Trigonal PdNi7Ge4 from first principles

This crystal was modelled from PtNi7Ge4 (P-3m1; itself made from Ni2Ge by substitution) by replacing Pt by Pd.

Method
Structure relaxed by r2SCAN in our DFT code. Relaxed separately: the hybrid HSE06 (our DFT code), PBEsol (our DFT code) and the machine-learned potential SevenNet-0.

Computing times, on virtual CPUs of a shared AMD EPYC server
Method | k-points | One run
r2SCAN (our DFT code) | 9×9×3 | 73 s on 1 CPU
PBEsol (our DFT code) | 9×9×3 | 40 s on 1 CPU
TASK (VASP) | 9×9×3 | not given
r2SCAN+rVV10 (our DFT code) | 9×9×3 | 40 s on 1 CPU
HSE06 (our DFT code) | 9×9×3 | 63 s on 8 CPUs
SevenNet-0 | n/a | 1.1 s on 1 CPU
One run is the wall time to compute the 12-atom cell from scratch, at fixed geometry with those k-points, plus any analysis of its bands, orbitals and charges, which differs between methods.

A machine-learned potential finds that this structure, once disturbed, distorts and gains at least 33 meV per atom. The properties listed below are for a state with no moment on Ni. HSE06 tends to make a metal's bands too wide and its moments too large, so a GGA is often nearer to measurement. The density of states is a broadened average over interpolated bands, and can be 20% or more from the value at the Fermi level itself.

Structure
The crystal is trigonal (P-3m1). Its primitive cell in fractional coordinates:
a, b, c = 3.998, 3.998, 10.362 Å; α, β, γ = 90°, 90°, 120°
Ni 0.6667 0.3333 0.1406
Ni 0.3333 0.6667 0.3813
Ni 0 0 0.2585
Ni 0.6667 0.3333 0.6187
Ni 0.3333 0.6667 0.8594
Ni 0 0 0.5
Ni 0 0 0.7415
Ge 0.6667 0.3333 0.3773
Ge 0.3333 0.6667 0.1387
Ge 0.6667 0.3333 0.8613
Ge 0.3333 0.6667 0.6227
Pd 0 0 0

Stability
At 0 K, SevenNet-0 finds almost no stiffness against one strain.

Properties
Property | r2SCAN | HSE06 | PBEsol | SevenNet-0
Formation energy (eV/atom) | −0.246 | −0.338 | −0.348 | −0.318
Volume per atom (Å³) | 11.95 | 11.89 | 11.82 | 12.36
Density of states within 0.4 eV of E_F (states/eV per atom) | 0.52 | 0.37 | 0.54 | n/a

It has no band gap in r2SCAN, and the states at the Fermi level are mainly Ni d. It has none in HSE06 either.